Crystal record: TaNbMo6 (P4/mmm)

TaNbMo6 was built from TaNbCo6 (P4/mmm; itself made from NbCo3 by substitution) by replacing Co by Mo.

Method
Structure relaxed by PBEsol in the program VASP. Relaxed separately: the machine-learned potential PET-OMat-S.

Computing times, on virtual CPUs of a shared server
Method | k-points | One run
PBEsol (VASP) | 10×10×5 | 3.2 min on 2 CPUs
PET-OMat-S | n/a | under 1 s on 1 CPU
One run is the wall time to compute the 8-atom cell from scratch, at fixed geometry with those k-points, plus any analysis of its bands, orbitals and charges, which differs between methods.

The cell's proportions changed by 26% as it relaxed. A machine-learned potential finds that this structure, once disturbed, distorts and gains at least 318 meV per atom. The density of states is a broadened average over interpolated bands, and can be 20% or more from the value at the Fermi level itself.

Properties
Property | PBEsol | PET-OMat-S
Formation energy (eV/atom) | 0.235 | 0.230
Volume per atom (Å³) | 16.20 | 16.74
Density of states at E_F (states/eV per atom) | 0.76 | n/a

It has no band gap in PBEsol, and the states at the Fermi level are mainly Mo d.

Stability
At 0 K, PET-OMat-S finds it unstable against strain. In PBEsol it is unstable against its elements.

Structure
data_TaNbMo6
_symmetry_space_group_name_H-M 'P4/mmm'
_symmetry_Int_Tables_number 123
_cell_length_a 3.719
_cell_length_b 3.719
_cell_length_c 9.371
_cell_angle_alpha 90
_cell_angle_beta 90
_cell_angle_gamma 90
loop_
_atom_site_label
_atom_site_fract_x
_atom_site_fract_y
_atom_site_fract_z
Mo1 0 0.5 0.2495
Mo2 0.5 0.5 0
Mo3 0.5 0.5 0.5
Nb1 0 0 0.5
Ta1 0 0 0